DyVSb3 (Pbcm)

The starting structure is Materials Project mp-1181506.

VASP relaxed the atoms and the lattice in PBE, with PBE PAW potentials (V_pv, Sb, Dy_3), a 520 eV cutoff, Gaussian smearing of 0.1 eV and 2×4×5 k-points along the computed cell's own vectors. The spins are collinear and spin–orbit coupling is left out, so no moment has an orbital part. An atom's moment is the part within a sphere round it, so the atoms' moments needn't add up to the cell's. In a test, such moments on V to Ni lay typically 0.2 to 0.4 μB from measured ordered moments. In a test, a search of spin orders like the one below ended with antiparallel spins for three in four known antiferromagnets, and with parallel ones for seven in eight ferromagnets.

Computing times, on virtual CPUs of a shared Intel Xeon server
Method | k-points | Work | Runs | Total CPU time
PBE (VASP) | 2×4×5 | 1 cell of 20 atoms, relaxed | 9 | 8.3 h
A total includes any relaxation, mostly from another method's geometry, and further runs for band edges, spin states, other properties or references, whose cells and meshes can differ.

The 4f electrons of Dy are frozen in the core, as in Dy³⁺, so no computed moment includes theirs. By Hund's rules the free ion has 10 μB, from spin and orbit together, and a crystal's field can lower that. The PBE formation energy is against the pure elements, each relaxed by the same method, and has no fitted corrections. In a test on known compounds, such values lay typically 0.05 eV per atom from measured enthalpies, and over 0.18 in one case of ten. It doesn't show whether the crystal is stable against other compounds.

The crystal is orthorhombic (Pbcm). Its 20-atom cell in extended XYZ format, in Å:
20
Lattice="12.7925 0 0 0 6.2711 0 0 0 5.9964" pbc="T T T"
V 1.267 1.568 0
V 11.526 4.703 2.998
V 11.526 4.703 0
V 1.267 1.568 2.998
Sb 11.933 0.674 4.497
Sb 0.86 5.597 1.499
Sb 11.933 2.462 1.499
Sb 0.86 3.809 4.497
Sb 9.884 3.097 4.497
Sb 2.909 3.175 1.499
Sb 9.884 0.039 1.499
Sb 2.909 6.232 4.497
Sb 6.374 1.568 0
Sb 6.419 4.703 2.998
Sb 6.419 4.703 0
Sb 6.374 1.568 2.998
Dy 8.812 0.017 4.497
Dy 3.98 6.254 1.499
Dy 8.812 3.119 1.499
Dy 3.98 3.152 4.497

Spin moments in μB, without the 4f electrons of Dy, in the same order of atoms:
PBE: 1.10 1.10 −1.10 −1.10 0.00 0.00 0.00 0.00 0.00 0.00 0.00 0.00 0.00 0.00 0.00 0.00 0.00 0.00 0.00 0.00

Property | Method and value
Net spin moment of the 20-atom cell, without the 4f electrons of Dy | PBE gives 0.00 μB
Formation energy | PBE gives −0.504 eV/atom
Volume | PBE gives 24.05 Å³ per atom

In PBE the state given has antiparallel spins that cancel, and no gap or one of under 0.1 eV. Its spins started with sizes of 2.5 μB on V. The crystal was first relaxed from a start with parallel spins, and two other patterns of signs were then tried at that geometry. The lower lay 13 meV per atom of V below the first state, so it was relaxed in its turn and is the one given. The first had parallel spins, with a net moment of 2.39 μB for this cell. An order that wasn't tried may lie lower. The relaxation kept the symmetry of the atoms and their starting spins. Any distortions of under 0.02 Å were then averaged out.